Relaxed structures: PdNi4

In PdNi4, a fraction x of the Pd atoms was replaced by Pt. Every composition used one cell of 15 atoms with 3 of these sites, and the atoms and the lattice relaxed.

PdNi4 (C2/m), spin-polarized, relaxed in PBE:
{"group": "C2/m", "cell": {"a": 4.477, "b": 2.587, "c": 10.435, "beta": 98.21}, "sites": [["Ni", "4i", 0.0955, 0.5, 0.7865], ["Ni", "4i", 0.1987, 0, 0.596], ["Pd", "2a", 0, 0, 0]]}

PtNi4 (C2/m), spin-polarized, relaxed in PBE:
{"group": "C2/m", "cell": {"a": 4.524, "b": 2.613, "c": 10.405, "beta": 98.31}, "sites": [["Ni", "4i", 0.0953, 0.5, 0.7859], ["Ni", "4i", 0.1986, 0, 0.5959], ["Pt", "2a", 0, 0, 0]]}
